Trigonal In4Se3S from first principles

The starting structure is that of InSe (P6_3/mmc), with 1/4 of the Se replaced by S in one ordered arrangement.

Structure relaxed by PBE+D3(BJ) in our DFT code. Also run on that structure: G0W0@PBE (VASP). Relaxed separately: the machine-learned potential PET-OMat-S+D3(BJ).

Computing times, on virtual CPUs of a shared Intel Xeon (Granite Rapids) server
Method | k-points | One run
PBE+D3(BJ) (our DFT code) | 7×7×2 | 64 s on 1 CPU
r2SCAN+rVV10 (our DFT code) | 7×7×2 | 53 s on 1 CPU
PBE0 (PySCF) | 4×4×1 | not given
G0W0@PBE (VASP) | 3×3×1 | not given
PET-OMat-S+D3(BJ) | n/a | under 1 s on 1 CPU
One run is the wall time to compute the 8-atom cell from scratch, at fixed geometry with those k-points, plus any analysis of its bands, orbitals and charges, which differs between methods.

The G0W0@PBE gap is rough, as its k-mesh is coarse. The formation energy's elemental references include the S8 molecule.

The crystal is trigonal, P3m1 (No. 156), with a = 3.995 Å, c = 16.612 Å. Its sites are S 1b (1/3, 2/3, 0.9066); Se 1b (1/3, 2/3, 0.5923), 1c (2/3, 1/3, 0.0852), 1c (2/3, 1/3, 0.4104); In 1b (1/3, 2/3, 0.3316), 1c (2/3, 1/3, 0.8394), 1c (2/3, 1/3, 0.6709), 1b (1/3, 2/3, 0.1636).

Band gap (eV): PBE+D3(BJ) gives 0.45, G0W0@PBE gives 1.01
Formation energy (eV/atom): PBE+D3(BJ) gives −0.502, PET-OMat-S+D3(BJ) gives −0.513
Volume per atom (Å³): PBE+D3(BJ) gives 28.71, PET-OMat-S+D3(BJ) gives 28.68
Bulk modulus (GPa): PBE+D3(BJ) gives 27, PET-OMat-S+D3(BJ) gives 27

In PBE+D3(BJ) the gap is direct; the valence edge is mainly Se p and S p. The hybrid PBE0 in the program PySCF disagrees on the band gap, giving 1.77 eV. r2SCAN+rVV10 in our DFT code disagrees on the formation energy, giving −0.674 eV/atom.

At 0 K, PBE+D3(BJ) finds no imaginary vibration at the zone centre.